Relaxed structures: WIr

Shear strain was applied to WIr between [001] and [100]. The strain is the decrease of the right angle between them, in hundredths of a radian. Only the atoms relaxed in the strained cells.

WIr (Pmma), relaxed in r2SCAN (our DFT code):
{"group": "Pmma", "cell": {"a": 4.452, "b": 2.769, "c": 4.826}, "sites": [["Ir", "2f", 0.25, 0.5, 0.3233], ["W", "2e", 0.25, 0, 0.8273]]}

WIr (Pmma), relaxed in BEEF-vdW (VASP):
{"group": "Pmma", "cell": {"a": 4.489, "b": 2.792, "c": 4.865}, "sites": [["Ir", "2f", 0.25, 0.5, 0.3233], ["W", "2e", 0.25, 0, 0.8275]]}

WIr (Pmma), +1.12% shear strain between [001] and [100], relaxed in r2SCAN (our DFT code):
{"group": "P2/m", "cell": {"a": 4.452, "b": 2.769, "c": 4.827, "beta": 90.64}, "sites": [["Ir", "2n", 0.2503, 0.5, 0.6768], ["W", "2m", 0.2489, 0, 0.1727]]}

WIr (Pmma), +1.12% shear strain between [001] and [100], relaxed in PBEsol (our DFT code):
{"group": "P2/m", "cell": {"a": 4.436, "b": 2.759, "c": 4.808, "beta": 90.64}, "sites": [["Ir", "2n", 0.25, 0.5, 0.6761], ["W", "2m", 0.2495, 0, 0.1726]]}

WIr (Pmma), +1.12% shear strain between [001] and [100], relaxed in BEEF-vdW (VASP):
{"group": "P2/m", "cell": {"a": 4.489, "b": 2.792, "c": 4.865, "beta": 90.64}, "sites": [["Ir", "2n", 0.2501, 0.5, 0.6768], ["W", "2m", 0.2494, 0, 0.1726]]}

WIr (Pmma), +2.25% shear strain between [001] and [100], relaxed in r2SCAN (our DFT code):
{"group": "P2/m", "cell": {"a": 4.452, "b": 2.769, "c": 4.827, "beta": 91.29}, "sites": [["Ir", "2n", 0.2506, 0.5, 0.677], ["W", "2m", 0.2477, 0, 0.1729]]}

WIr (Pmma), +2.25% shear strain between [001] and [100], relaxed in PBEsol (our DFT code):
{"group": "P2/m", "cell": {"a": 4.436, "b": 2.759, "c": 4.808, "beta": 91.29}, "sites": [["Ir", "2n", 0.25, 0.5, 0.6763], ["W", "2m", 0.2491, 0, 0.1728]]}

WIr (Pmma), +2.25% shear strain between [001] and [100], relaxed in BEEF-vdW (VASP):
{"group": "P2/m", "cell": {"a": 4.489, "b": 2.792, "c": 4.865, "beta": 91.29}, "sites": [["Ir", "2n", 0.2502, 0.5, 0.6769], ["W", "2m", 0.2486, 0, 0.1727]]}

WIr (Pmma), +3.38% shear strain between [001] and [100], relaxed in r2SCAN (our DFT code):
{"group": "P2/m", "cell": {"a": 4.452, "b": 2.769, "c": 4.827, "beta": 91.94}, "sites": [["Ir", "2n", 0.2508, 0.5, 0.6773], ["W", "2m", 0.2467, 0, 0.1732]]}

WIr (Pmma), +3.38% shear strain between [001] and [100], relaxed in PBEsol (our DFT code):
{"group": "P2/m", "cell": {"a": 4.437, "b": 2.759, "c": 4.809, "beta": 91.94}, "sites": [["Ir", "2n", 0.25, 0.5, 0.6766], ["W", "2m", 0.2487, 0, 0.173]]}

WIr (Pmma), +3.38% shear strain between [001] and [100], relaxed in BEEF-vdW (VASP):
{"group": "P2/m", "cell": {"a": 4.49, "b": 2.792, "c": 4.865, "beta": 91.94}, "sites": [["Ir", "2n", 0.2503, 0.5, 0.6772], ["W", "2m", 0.248, 0, 0.173]]}
